Tetragonal Rh3Ni3Ru2Al8 from first principles

Rh3Ni3Ru2Al8 was built from Rh3Ni3Cu2Al8 (P4/mmm; itself made from NiAl by substitution) by replacing Cu by Ru, then rearranging the Ni and Rh atoms into a pattern of space group P4mm.

r2SCAN: meta-GGA DFT (our DFT code), gave the structure
HSE06: hybrid DFT (our DFT code), at the r2SCAN geometry
PBEsol: plane-wave DFT (our DFT code), relaxed for itself

Computing times, on virtual CPUs of a shared AMD EPYC server
Method | k-points | One run
r2SCAN (our DFT code) | 8×8×3 | 98 s on 1 CPU
r2SCAN (VASP) | 8×8×3 | not given
PBEsol (our DFT code) | 8×8×3 | 58 s on 1 CPU
MN15-L (VASP) | 8×8×3 | not given
r2SCAN+rVV10 (our DFT code) | 8×8×3 | 64 s on 1 CPU
HSE06 (our DFT code) | 8×8×3 | 70 s on 8 CPUs
HSE03+SOC (our DFT code) | 8×8×3 | 5.8 min on 16 CPUs
One run is the wall time to compute the 16-atom cell from scratch, at fixed geometry with those k-points, plus any analysis of its bands, orbitals and charges, which differs between methods.

The properties listed below are for a state with no moment on Ni. HSE06 tends to make a metal's bands too wide and its moments too large, so a GGA is often nearer to measurement. The density of states is a broadened average over interpolated bands, and can be 20% or more from the value at the Fermi level itself.

The crystal is tetragonal (P4mm). Its primitive cell in fractional coordinates:
a, b, c = 4.172, 4.172, 11.657 Å; α, β, γ = 90°, 90°, 90°
Al 0 0.5 0.3818
Al 0 0.5 0.6207
Al 0 0.5 0.8727
Al 0 0.5 0.1326
Al 0.5 0 0.3818
Al 0.5 0 0.6207
Al 0.5 0 0.8727
Al 0.5 0 0.1326
Ni 0.5 0.5 0.2578
Ni 0.5 0.5 0.5002
Ni 0 0 0.4998
Rh 0.5 0.5 0.7462
Rh 0 0 0.0038
Rh 0.5 0.5 0.0046
Ru 0 0 0.2584
Ru 0 0 0.745

Formation energy (eV/atom): r2SCAN gives −0.904, PBEsol gives −0.846
Volume per atom (Å³): r2SCAN gives 12.68, PBEsol gives 12.63
Bulk modulus (GPa): PBEsol gives 199
Density of states within 0.4 eV of E_F (states/eV per atom): r2SCAN gives 0.29, HSE06 gives 0.21, PBEsol gives 0.31
Shear modulus (GPa): PBEsol gives 107
Debye temperature from elasticity (K): PBEsol gives 540

It has no band gap in r2SCAN. It has none in HSE06 or HSE03+SOC either.

At 0 K, PBEsol finds no imaginary vibration at the zone centre.